Relaxed structures: BaTiO3

A uniaxial stress strained BaTiO3 along [1-100]. Positive strain is tensile. The atoms and the rest of the lattice relaxed, so that the only stress is the imposed one.

BaTiO3 (R3m), -1.2% uniaxial strain along [1-100], relaxed in PBE (VASP):
{"group": "Cm", "cell": {"a": 5.835, "b": 5.801, "c": 3.991, "beta": 90.59}, "sites": [["Ba", "2a", 0.0051, 0, 0.0019], ["O", "2a", 0.4833, 0, 0.0141], ["O", "4b", 0.2303, 0.2584, 0.5097], ["Ti", "2a", 0.0221, 0.5, 0.4935]]}

BaTiO3 (R3m), -2.4% uniaxial strain along [1-100], relaxed in PBE (VASP):
{"group": "Cm", "cell": {"a": 5.848, "b": 5.835, "c": 3.942, "beta": 91.17}, "sites": [["Ba", "2a", 0.006, 0, 0.0037], ["O", "2a", 0.4809, 0, 0.0086], ["O", "4b", 0.2303, 0.2598, 0.5084], ["Ti", "2a", 0.0235, 0.5, 0.4999]]}

BaTiO3 (R3m), -3.6% uniaxial strain along [1-100], relaxed in PBE (VASP):
{"group": "Cm", "cell": {"a": 5.85, "b": 5.863, "c": 3.907, "beta": 91.95}, "sites": [["Ba", "2a", 0.0066, 0, 0.0038], ["O", "2a", 0.4791, 0, 0.007], ["O", "4b", 0.2306, 0.2608, 0.5089], ["Ti", "2a", 0.0243, 0.5, 0.5003]]}

BaTiO3 (R3m), -3.6% uniaxial strain along [1-100], other dimensions held, relaxed in PBE (VASP):
{"group": "Cm", "cell": {"a": 5.712, "b": 5.748, "c": 3.979, "beta": 92.41}, "sites": [["Ba", "2a", 0.0021, 0, 0.0009], ["O", "2a", 0.4854, 0, 0.0143], ["O", "4b", 0.2335, 0.2555, 0.5116], ["Ti", "2a", 0.0167, 0.5, 0.4905]]}
